Relaxed structures: CrMn2Si

One point defect at a time was put into CrMn2Si: Si vacancy; Mn-on-Cr antisite. The perfect cell has 32 atoms. Its lattice was held, and the atoms relaxed.

A neutral Si vacancy in CrMn2Si (P4/mmm), 32-atom cell, relaxed in PBEsol:
{"group": "I4/mmm", "cell": {"a": 7.874, "c": 10.973}, "sites": [["Cr", "4d", 0, 0.5, 0.25], ["Cr", "4e", 0, 0, 0.2492], ["Cr", "8f", 0.25, 0.25, 0.25], ["Mn", "16n", 0, 0.2489, 0.1262], ["Mn", "16n", 0, 0.2489, 0.3753], ["Si", "2b", 0, 0, 0.5], ["Si", "4c", 0, 0.5, 0], ["Si", "8h", 0.2458, 0.2458, 0]]}

A neutral Mn-on-Cr antisite in CrMn2Si (P4/mmm), 32-atom cell, spin-polarized, relaxed in PBEsol:
{"group": "I4/mmm", "cell": {"a": 7.874, "c": 10.973}, "sites": [["Cr", "2b", 0, 0, 0.5], ["Cr", "4c", 0, 0.5, 0], ["Cr", "8h", 0.247, 0.247, 0], ["Mn", "2a", 0, 0, 0], ["Mn", "16n", 0, 0.2504, 0.1255], ["Mn", "16n", 0, 0.2504, 0.376], ["Si", "4d", 0, 0.5, 0.25], ["Si", "4e", 0, 0, 0.2506], ["Si", "8f", 0.25, 0.25, 0.25]]}
